Hf2ZrCo2Ga6 (Pmmn)

The starting structure is that of Zr3Mn2Ga6 (Pmmn), with Mn replaced by Co, and the Zr on one of its sites replaced by Hf.

Method
VASP relaxed the atoms and the lattice in PBE, with PBE PAW potentials (Co, Ga_d, Zr_sv, Hf_pv), a 520 eV cutoff, Gaussian smearing of 0.1 eV and 5×3×4 k-points along the computed cell's own vectors. The spins are collinear and spin–orbit coupling is left out, so no moment has an orbital part. An atom's moment is the part within a sphere round it, so the atoms' moments needn't add up to the cell's. In a test, such moments on V to Ni lay typically 0.2 to 0.4 μB from measured ordered moments. In a test, a search of spin orders like the one below ended with antiparallel spins for three in four known antiferromagnets, and with parallel ones for seven in eight ferromagnets.

Computing times, on virtual CPUs of a shared Intel Xeon server
Method | k-points | Work | Runs | Total CPU time
PBE (VASP) | 5×3×4 | 1 cell of 22 atoms, relaxed | 6 | 13 h
A total includes any relaxation, mostly from another method's geometry, and further runs for band edges, spin states, other properties or references, whose cells and meshes can differ.

The PBE formation energy is against the pure elements, each relaxed by the same method, and has no fitted corrections. In a test on known compounds, such values lay typically 0.05 eV per atom from measured enthalpies, and over 0.18 in one case of ten. It doesn't show whether the crystal is stable against other compounds.

Results
Net spin moment of the 22-atom cell: PBE gives 0.00 μB
Formation energy: PBE gives −0.445 eV/atom
Volume: PBE gives 16.06 Å³ per atom

In PBE the state given has antiparallel spins that cancel, and no gap or one of under 0.1 eV. Its spins started with sizes of 2.5 μB on Co. The crystal was first relaxed from a start with parallel spins, and two other patterns of signs were then tried at that geometry. The lower lay 8 meV per atom of Co below the first state, so it was relaxed in its turn and is the one given. The first had no atom with a moment of 0.1 μB or more, with a net moment of 0.01 μB for this cell. So small a difference leaves the true order open. The relaxation kept the symmetry of the atoms and their starting spins. Any distortions of under 0.02 Å were then averaged out.

Structure
The crystal is orthorhombic (Pmmn). Its 22-atom cell in JSON:
{"lattice_angstrom": [[5.368, 0.0, 0.0], [0.0, 8.6261, 0.0], [0.0, 0.0, 7.6301]], "species": ["Co", "Co", "Co", "Co", "Ga", "Ga", "Ga", "Ga", "Ga", "Ga", "Ga", "Ga", "Ga", "Ga", "Ga", "Ga", "Zr", "Zr", "Hf", "Hf", "Hf", "Hf"], "fractional": [[0.25, 0.25, 0.5], [0.25, 0.75, 0.5], [0.75, 0.25, 0.5], [0.75, 0.75, 0.5], [0.5, 0.1847, 0.2436], [0.5, 0.8153, 0.2436], [0.0, 0.3153, 0.7564], [0.0, 0.6847, 0.7564], [0.5, 0.5, 0.628], [0.0, 0.0, 0.372], [0.0, 0.5, 0.4385], [0.5, 0.0, 0.5615], [0.2599, 0.5, 0.9534], [0.7401, 0.5, 0.9534], [0.2401, 0.0, 0.0466], [0.7599, 0.0, 0.0466], [0.5, 0.5, 0.2743], [0.0, 0.0, 0.7257], [0.5, 0.7819, 0.8446], [0.5, 0.2181, 0.8446], [0.0, 0.7181, 0.1554], [0.0, 0.2819, 0.1554]]}

Spin moments in μB, in the same order of atoms:
PBE: 0.68 −0.68 −0.68 0.68 0.00 0.00 0.00 0.00 0.00 0.00 0.00 0.00 0.00 0.00 0.00 0.00 0.00 0.00 0.00 0.00 0.00 0.00